Relaxed structures: Cs2NaBiCl6

In Cs2NaBiCl6, one Cl atom in 18 was replaced by S, Se or Br. All runs used one cell of 30 atoms, in which the atoms and the lattice relaxed.

S substituting for Cl in Cs2NaBiCl6 (Fm-3m), 1 in 18, spin-polarized, relaxed in r2SCAN:
30
Lattice="0 5.441 -5.441 0 5.441 5.441 16.382 -5.441 0" pbc="T T T"
Cl 10.951 0 -2.742
Cs 2.742 2.721 -2.72
Cs 8.199 2.72 -2.72
Cs 13.636 2.72 -2.72
Cl 0.029 5.441 -2.705
Cl 5.398 5.441 -2.731
Cl 10.951 -2.742 0
S 2.765 0 0
Bi 5.448 0 0
Cl 8.248 0 0
Na 10.931 0 0
Cl 13.684 0 0
Cl 0.029 2.736 0
Cl 5.398 2.71 0
Cl 10.951 2.742 0
Bi 0.01 5.441 0
Cl 2.701 5.441 0
Na 5.454 5.441 0
Cl 8.205 5.441 0
Bi 10.919 5.441 0
Cl 13.621 5.441 0
Na 16.316 5.441 0
Cl 0.029 8.146 0
Cl 5.398 8.172 0
Cl 10.951 0 2.742
Cs 2.742 2.721 2.72
Cs 8.199 2.72 2.72
Cs 13.636 2.72 2.72
Cl 0.029 5.441 2.705
Cl 5.398 5.441 2.731

S substituting for Cl in Cs2NaBiCl6 (Fm-3m), 1 in 18, spin-polarized, relaxed in PBEsol:
30
Lattice="0 5.4007 -5.4007 0 5.4007 5.4007 16.2563 -5.4007 0" pbc="T T T"
Cl 10.867 0 -2.719
Cs 2.725 2.7 -2.7
Cs 8.128 2.7 -2.7
Cs 13.525 2.7 -2.7
Cl 0.044 5.401 -2.686
Cl 5.357 5.401 -2.71
Cl 10.867 -2.719 0
S 2.736 0 0
Bi 5.385 0 0
Cl 8.167 0 0
Na 10.839 0 0
Cl 13.577 0 0
Cl 0.044 2.715 0
Cl 5.357 2.691 0
Cl 10.867 2.719 0
Bi 0.014 5.401 0
Cl 2.685 5.401 0
Na 5.412 5.401 0
Cl 8.139 5.401 0
Bi 10.834 5.401 0
Cl 13.519 5.401 0
Na 16.199 5.401 0
Cl 0.044 8.086 0
Cl 5.357 8.111 0
Cl 10.867 0 2.719
Cs 2.725 2.7 2.7
Cs 8.128 2.7 2.7
Cs 13.525 2.7 2.7
Cl 0.044 5.401 2.686
Cl 5.357 5.401 2.71

Se substituting for Cl in Cs2NaBiCl6 (Fm-3m), 1 in 18, spin-polarized, relaxed in r2SCAN:
30
Lattice="0 5.4414 -5.4414 0 5.4414 5.4414 16.4899 -5.4414 0" pbc="T T T"
Cl 11.018 0 -2.742
Cs 2.775 2.721 -2.721
Cs 8.262 2.721 -2.721
Cs 13.71 2.721 -2.721
Cl 0.008 5.441 -2.705
Cl 5.48 5.441 -2.73
Cl 11.018 -2.742 0
Se 2.747 0 0
Bi 5.543 0 0
Cl 8.336 0 0
Na 11.022 0 0
Cl 13.782 0 0
Cl 0.008 2.737 0
Cl 5.48 2.711 0
Cl 11.018 2.742 0
Bi 0.001 5.441 0
Cl 2.709 5.441 0
Na 5.491 5.441 0
Cl 8.259 5.441 0
Bi 10.967 5.441 0
Cl 13.67 5.441 0
Na 16.325 5.441 0
Cl 0.008 8.146 0
Cl 5.48 8.171 0
Cl 11.018 0 2.742
Cs 2.775 2.721 2.721
Cs 8.262 2.721 2.721
Cs 13.71 2.721 2.721
Cl 0.008 5.441 2.705
Cl 5.48 5.441 2.73

Se substituting for Cl in Cs2NaBiCl6 (Fm-3m), 1 in 18, spin-polarized, relaxed in PBEsol:
30
Lattice="0 5.4027 -5.4027 0 5.4027 5.4027 16.3804 -5.4027 0" pbc="T T T"
Cl 10.948 0 -2.721
Cs 2.759 2.701 -2.701
Cs 8.194 2.701 -2.701
Cs 13.612 2.701 -2.701
Cl 0.036 5.403 -2.687
Cl 5.433 5.403 -2.709
Cl 10.948 -2.721 0
Se 2.717 0 0
Bi 5.494 0 0
Cl 8.268 0 0
Na 10.943 0 0
Cl 13.694 0 0
Cl 0.036 2.715 0
Cl 5.433 2.693 0
Cl 10.948 2.721 0
Bi 0.011 5.403 0
Cl 2.695 5.403 0
Na 5.448 5.403 0
Cl 8.199 5.403 0
Bi 10.89 5.403 0
Cl 13.576 5.403 0
Na 16.214 5.403 0
Cl 0.036 8.09 0
Cl 5.433 8.112 0
Cl 10.948 0 2.721
Cs 2.759 2.701 2.701
Cs 8.194 2.701 2.701
Cs 13.612 2.701 2.701
Cl 0.036 5.403 2.687
Cl 5.433 5.403 2.709

Br substituting for Cl in Cs2NaBiCl6 (Fm-3m), 1 in 18, relaxed in r2SCAN:
30
Lattice="0 5.4409 -5.4409 0 5.4409 5.4409 16.4681 -5.4409 0" pbc="T T T"
Cl 10.976 0 -2.737
Cl 16.434 0 -2.701
Cs 2.749 2.72 -2.72
Cs 8.249 2.72 -2.72
Cs 13.706 2.72 -2.72
Cl 5.55 5.441 -2.737
Cl 10.976 -2.737 0
Cl 16.434 -2.701 0
Br 2.733 0 0
Bi 5.573 0 0
Cl 8.266 0 0
Na 11.006 0 0
Cl 13.751 0 0
Bi 16.454 0 0
Cl 5.55 2.704 0
Cl 10.976 2.737 0
Cl 16.434 2.702 0
Cl 2.712 5.441 0
Na 5.485 5.441 0
Cl 8.255 5.441 0
Bi 10.951 5.441 0
Cl 13.656 5.441 0
Na 16.339 5.441 0
Cl 5.55 8.178 0
Cl 10.976 0 2.737
Cl 16.434 0 2.701
Cs 2.749 2.72 2.72
Cs 8.249 2.72 2.72
Cs 13.706 2.72 2.72
Cl 5.55 5.441 2.737

Br substituting for Cl in Cs2NaBiCl6 (Fm-3m), 1 in 18, relaxed in PBEsol:
30
Lattice="0 5.4036 -5.4036 0 5.4036 5.4036 16.3579 -5.4036 0" pbc="T T T"
Cl 10.901 0 -2.718
Cl 16.33 0 -2.684
Cs 2.728 2.702 -2.702
Cs 8.189 2.702 -2.702
Cs 13.612 2.702 -2.702
Cl 5.515 5.404 -2.717
Cl 10.901 -2.718 0
Cl 16.33 -2.684 0
Br 2.714 0 0
Bi 5.536 0 0
Cl 8.212 0 0
Na 10.934 0 0
Cl 13.66 0 0
Bi 16.346 0 0
Cl 5.515 2.686 0
Cl 10.901 2.718 0
Cl 16.33 2.684 0
Cl 2.694 5.404 0
Na 5.445 5.404 0
Cl 8.194 5.404 0
Bi 10.874 5.404 0
Cl 13.562 5.404 0
Na 16.226 5.404 0
Cl 5.515 8.121 0
Cl 10.901 0 2.718
Cl 16.33 0 2.684
Cs 2.728 2.702 2.702
Cs 8.189 2.702 2.702
Cs 13.612 2.702 2.702
Cl 5.515 5.404 2.717
